Relaxed structures: LiCaGaF6

Films of LiCaGaF6 with (11-20) faces were cut to different thicknesses. Each has the bulk's composition, and bare surfaces. The in-plane lattice was held at the bulk's, and all atoms relaxed.

LiCaGaF6 (P312), relaxed in r2SCAN+D3(BJ)-ATM+SOC (our DFT code):
{"group": "P312", "cell": {"a": 5.048, "c": 4.875}, "sites": [["Ca", "1d", "1/3", "2/3", 0.5], ["F", "6l", 0.3492, 0.033, 0.7811], ["Ga", "1e", "2/3", "1/3", 0], ["Li", "1a", 0, 0, 0]]}

LiCaGaF6 (P312), relaxed in optB88-vdW (CP2K):
{"group": "P312", "cell": {"a": 5.126, "c": 4.914}, "sites": [["Ca", "1d", "1/3", "2/3", 0.5], ["F", "6l", 0.3467, 0.0306, 0.7799], ["Ga", "1e", "2/3", "1/3", 0], ["Li", "1a", 0, 0, 0]]}

The (11-20) surface of LiCaGaF6 (P312), 5.1 Å film, relaxed in HSE06 (our DFT code):
18
Lattice="8.8237 0 0 0 4.9151 0 0 0 17.4805" pbc="T T F"
F 2.966 1.336 6.372
F 5.987 0.79 6.728
F 8.585 1.09 6.751
Li 4.249 0.391 7.067
Ca 1.479 2.362 7.421
Ga 7.35 0.103 7.691
F 8.74 3.854 8.14
F 6.178 3.652 8.169
F 2.996 3.958 8.151
F 7.408 0.957 9.33
F 4.328 1.061 9.34
F 1.766 1.264 9.311
Ga 2.938 4.812 9.79
Ca 5.891 2.553 10.06
Li 8.661 4.524 10.413
F 4.174 3.825 10.729
F 1.575 4.125 10.753
F 7.378 3.579 11.108

The (11-20) surface of LiCaGaF6 (P312), 5.1 Å film, relaxed in PBEsol (our DFT code):
18
Lattice="8.7991 0 0 0 4.8784 0 0 0 17.4805" pbc="T T F"
F 2.947 1.271 6.484
F 5.986 0.947 6.749
F 8.617 1.042 6.7
Li 4.286 0.381 7.188
Ca 1.473 2.308 7.499
Ga 7.33 0.145 7.661
F 6.069 3.711 8.104
F 8.669 3.804 8.178
F 3.018 3.851 8.191
F 7.418 1.027 9.29
F 4.27 1.074 9.302
F 1.67 1.167 9.376
Ga 2.93 4.733 9.819
Ca 5.872 2.57 9.982
Li 8.686 4.498 10.293
F 1.586 3.932 10.731
F 4.218 3.837 10.78
F 7.346 3.607 10.996

The (11-20) surface of LiCaGaF6 (P312), 5.1 Å film, relaxed in r2SCAN (our DFT code):
18
Lattice="8.7698 0 0 0 4.8881 0 0 0 17.4805" pbc="T T F"
F 2.934 1.19 6.564
F 8.588 1.05 6.671
F 5.957 1.07 6.828
Li 4.308 0.331 7.241
Ca 1.467 2.305 7.537
Ga 7.305 0.188 7.648
F 6.007 3.808 8.085
F 8.608 3.823 8.142
F 3.06 3.805 8.226
F 4.224 1.065 9.338
F 7.445 1.083 9.255
F 1.622 1.08 9.396
Ga 2.92 4.7 9.832
Ca 5.852 2.583 9.944
Li 8.693 4.557 10.239
F 1.572 3.819 10.653
F 4.203 3.838 10.809
F 7.319 3.698 10.917

The (11-20) surface of LiCaGaF6 (P312), 5.1 Å film, relaxed in r2SCAN+D3(BJ)-ATM+SOC (our DFT code):
18
Lattice="8.7435 0 0 0 4.8719 0 0 0 17.4805" pbc="T T F"
F 2.905 1.137 6.626
F 8.554 1.086 6.633
F 5.919 1.168 6.893
Li 4.311 0.309 7.282
Ga 7.286 0.234 7.629
Ca 1.459 2.286 7.589
F 5.976 3.846 8.045
F 8.582 3.841 8.109
F 3.099 3.743 8.248
F 7.47 1.129 9.232
F 1.604 1.026 9.436
F 4.21 1.031 9.371
Ca 5.83 2.586 9.891
Ga 2.914 4.638 9.851
Li 8.682 4.563 10.199
F 1.548 3.704 10.587
F 4.182 3.786 10.848
F 7.277 3.735 10.854

The (11-20) surface of LiCaGaF6 (P312), 7.6 Å film, relaxed in HSE06 (our DFT code):
27
Lattice="8.8237 0 0 0 4.9151 0 0 0 20.0206" pbc="T T F"
F 2.919 1.249 6.497
F 5.938 0.745 6.589
F 8.572 1.192 6.664
Li 4.237 0.369 7.234
Ga 7.337 0.147 7.54
Ca 1.502 2.378 7.515
F 8.75 3.944 8.043
F 6.191 3.734 8.192
F 3.009 3.906 8.407
F 7.455 1.094 9.136
F 4.278 1.079 9.164
F 1.547 1.096 9.373
Li 0.061 0 10.01
Ga 2.976 0 10.01
Ca 5.847 2.458 10.01
F 1.547 3.819 10.647
F 4.278 3.836 10.857
F 7.455 3.821 10.885
F 3.009 1.009 11.613
F 6.191 1.181 11.829
F 8.75 0.971 11.978
Ca 1.502 2.537 12.505
Ga 7.337 4.768 12.48
Li 4.237 4.546 12.787
F 8.572 3.724 13.357
F 5.938 4.17 13.432
F 2.919 3.666 13.524

The (11-20) surface of LiCaGaF6 (P312), 7.6 Å film, relaxed in PBEsol (our DFT code):
27
Lattice="8.7991 0 0 0 4.8784 0 0 0 20.0206" pbc="T T F"
F 2.909 1.228 6.523
F 5.927 0.763 6.577
F 8.569 1.18 6.667
Li 4.235 0.326 7.256
Ga 7.314 0.154 7.549
Ca 1.502 2.355 7.53
F 8.717 3.901 8.078
F 6.135 3.718 8.198
F 3.011 3.863 8.403
F 7.437 1.109 9.149
F 4.274 1.078 9.156
F 1.538 1.101 9.378
Li 0.052 0 10.01
Ga 2.97 0 10.01
Ca 5.825 2.439 10.01
F 1.538 3.777 10.642
F 4.274 3.8 10.865
F 7.437 3.77 10.871
F 3.011 1.015 11.617
F 6.135 1.16 11.823
F 8.717 0.977 11.943
Ca 1.502 2.524 12.49
Ga 7.314 4.724 12.471
Li 4.235 4.552 12.765
F 8.569 3.698 13.354
F 5.927 4.115 13.443
F 2.909 3.651 13.498

The (11-20) surface of LiCaGaF6 (P312), 7.6 Å film, relaxed in r2SCAN (our DFT code):
27
Lattice="8.7698 0 0 0 4.8881 0 0 0 20.0206" pbc="T T F"
F 2.884 1.14 6.546
F 5.905 0.813 6.632
F 8.54 1.166 6.679
Li 4.235 0.288 7.287
Ca 1.507 2.366 7.516
Ga 7.289 0.159 7.569
F 8.676 3.905 8.096
F 6.101 3.741 8.192
F 3.019 3.84 8.434
F 4.258 1.063 9.149
F 7.418 1.108 9.161
F 1.536 1.09 9.366
Li 0.058 0 10.01
Ga 2.958 0 10.01
Ca 5.793 2.444 10.01
F 1.536 3.799 10.655
F 4.258 3.825 10.872
F 7.418 3.78 10.86
F 3.019 1.048 11.587
F 6.101 1.148 11.829
F 8.676 0.983 11.924
Ca 1.507 2.522 12.505
Ga 7.289 4.729 12.451
Li 4.235 4.6 12.734
F 8.54 3.722 13.341
F 5.905 4.075 13.388
F 2.884 3.748 13.474

The (11-20) surface of LiCaGaF6 (P312), 7.6 Å film, relaxed in r2SCAN+D3(BJ)-ATM+SOC (our DFT code):
27
Lattice="8.7435 0 0 0 4.8719 0 0 0 20.0206" pbc="T T F"
F 5.886 0.82 6.634
F 2.869 1.098 6.554
F 8.519 1.157 6.677
Li 4.231 0.263 7.297
Ca 1.51 2.355 7.511
Ga 7.266 0.159 7.571
F 8.646 3.883 8.103
F 6.068 3.731 8.189
F 3.02 3.81 8.444
F 4.248 1.056 9.142
F 7.396 1.106 9.162
F 1.529 1.085 9.362
Li 0.056 0 10.01
Ga 2.949 0 10.01
Ca 5.773 2.436 10.01
F 1.529 3.787 10.659
F 4.248 3.815 10.879
F 7.396 3.766 10.859
F 3.02 1.062 11.577
F 6.068 1.141 11.832
F 8.646 0.989 11.918
Ga 7.266 4.713 12.45
Ca 1.51 2.517 12.51
Li 4.231 4.609 12.723
F 8.519 3.715 13.344
F 5.886 4.052 13.387
F 2.869 3.773 13.467

The (11-20) surface of LiCaGaF6 (P312), 10.2 Å film, relaxed in HSE06 (our DFT code):
36
Lattice="8.8237 0 0 0 4.9151 0 0 0 22.5607" pbc="T T F"
F 2.913 1.301 6.442
F 5.941 0.65 6.548
F 8.541 1.194 6.691
Li 4.225 0.42 7.181
Ca 1.479 2.396 7.472
Ga 7.319 0.13 7.569
F 8.742 3.941 8.062
F 6.197 3.719 8.265
F 2.981 3.953 8.329
F 4.298 1.121 9.12
F 7.417 1.082 9.16
F 1.539 1.129 9.338
Ga 2.974 0.031 9.923
Li 0.029 0.014 10.074
Ca 5.889 2.476 10.099
F 1.582 3.866 10.659
F 4.274 3.876 10.786
F 7.486 3.834 11.041
F 3.074 1.081 11.52
F 8.686 1.039 11.775
F 5.994 1.049 11.901
Ca 1.477 2.439 12.462
Li 4.441 4.901 12.487
Ga 7.386 4.884 12.638
F 5.951 3.787 13.222
F 3.005 3.833 13.4
F 8.71 3.794 13.441
F 7.393 0.963 14.232
F 1.785 1.196 14.296
F 4.33 0.974 14.499
Ga 2.907 4.785 14.992
Ca 5.891 2.519 15.089
Li 8.637 4.495 15.38
F 4.13 3.721 15.869
F 1.529 4.265 16.013
F 7.324 3.614 16.119

The (11-20) surface of LiCaGaF6 (P312), 10.2 Å film, relaxed in PBEsol (our DFT code):
36
Lattice="8.7991 0 0 0 4.8784 0 0 0 22.5607" pbc="T T F"
F 5.928 0.675 6.542
F 2.902 1.283 6.478
F 8.542 1.178 6.697
Li 4.219 0.378 7.216
Ca 1.479 2.374 7.498
Ga 7.294 0.139 7.581
F 8.707 3.9 8.11
F 6.141 3.704 8.269
F 2.984 3.91 8.334
F 4.296 1.121 9.127
F 7.399 1.1 9.174
F 1.528 1.126 9.348
Ga 2.969 0.029 9.936
Ca 5.868 2.464 10.101
Li 0.026 4.873 10.056
F 1.574 3.817 10.664
F 4.269 3.84 10.807
F 7.464 3.793 11.026
F 3.065 1.085 11.535
F 8.668 1.038 11.753
F 5.974 1.061 11.897
Li 4.426 0.006 12.505
Ca 1.468 2.415 12.46
Ga 7.368 4.849 12.624
F 5.927 3.752 13.212
F 3 3.778 13.387
F 8.696 3.758 13.433
F 7.384 0.969 14.226
F 1.741 1.175 14.291
F 4.308 0.978 14.45
Ga 2.895 4.739 14.98
Ca 5.878 2.505 15.062
Li 8.619 4.5 15.345
F 4.142 3.7 15.864
F 1.529 4.203 16.018
F 7.302 3.596 16.083

The (11-20) surface of LiCaGaF6 (P312), 10.2 Å film, relaxed in r2SCAN (our DFT code):
36
Lattice="8.7698 0 0 0 4.8881 0 0 0 22.5607" pbc="T T F"
F 2.886 1.208 6.507
F 5.908 0.715 6.586
F 8.52 1.159 6.714
Li 4.217 0.336 7.251
Ca 1.485 2.386 7.494
Ga 7.27 0.139 7.598
F 8.665 3.901 8.136
F 6.104 3.724 8.264
F 2.992 3.896 8.367
F 4.278 1.109 9.134
F 7.378 1.096 9.182
F 1.528 1.12 9.35
Ga 2.957 0.029 9.947
Ca 5.841 2.468 10.104
Li 0.027 4.881 10.055
F 1.567 3.833 10.666
F 4.249 3.855 10.821
F 7.443 3.8 11.027
F 3.058 1.088 11.534
F 8.634 1.033 11.74
F 5.952 1.055 11.894
Li 4.412 0.007 12.505
Ca 1.456 2.42 12.457
Ga 7.342 4.859 12.613
F 5.913 3.768 13.211
F 2.993 3.792 13.379
F 8.663 3.779 13.426
F 7.377 0.992 14.194
F 1.719 1.164 14.296
F 4.28 0.987 14.425
Ga 2.885 4.749 14.963
Ca 5.87 2.502 15.066
Li 8.602 4.552 15.309
F 4.135 3.729 15.847
F 1.523 4.173 15.975
F 7.271 3.68 16.053

The (11-20) surface of LiCaGaF6 (P312), 10.2 Å film, relaxed in r2SCAN+D3(BJ)-ATM+SOC (our DFT code):
36
Lattice="8.7435 0 0 0 4.8719 0 0 0 22.5607" pbc="T T F"
F 2.873 1.165 6.522
F 5.888 0.73 6.592
F 8.501 1.147 6.71
Li 4.213 0.309 7.272
Ca 1.488 2.374 7.494
Ga 7.247 0.14 7.598
F 8.633 3.877 8.143
F 6.069 3.716 8.258
F 2.995 3.863 8.383
F 4.268 1.1 9.138
F 7.36 1.095 9.181
F 1.522 1.112 9.35
Ga 2.948 0.024 9.955
Ca 5.822 2.461 10.102
Li 0.026 4.862 10.052
F 1.556 3.816 10.669
F 4.235 3.837 10.834
F 7.42 3.786 11.024
F 3.048 1.086 11.537
F 8.607 1.035 11.726
F 5.928 1.056 11.891
Li 4.398 0.01 12.509
Ca 1.45 2.411 12.459
Ga 7.319 4.848 12.606
F 5.894 3.76 13.211
F 2.988 3.777 13.38
F 8.639 3.772 13.422
F 7.367 1.009 14.177
F 1.697 1.156 14.302
F 4.261 0.994 14.417
Ga 2.875 4.732 14.962
Ca 5.86 2.498 15.066
Li 8.585 4.563 15.289
F 4.13 3.725 15.85
F 7.245 3.707 16.038
F 1.516 4.141 15.969
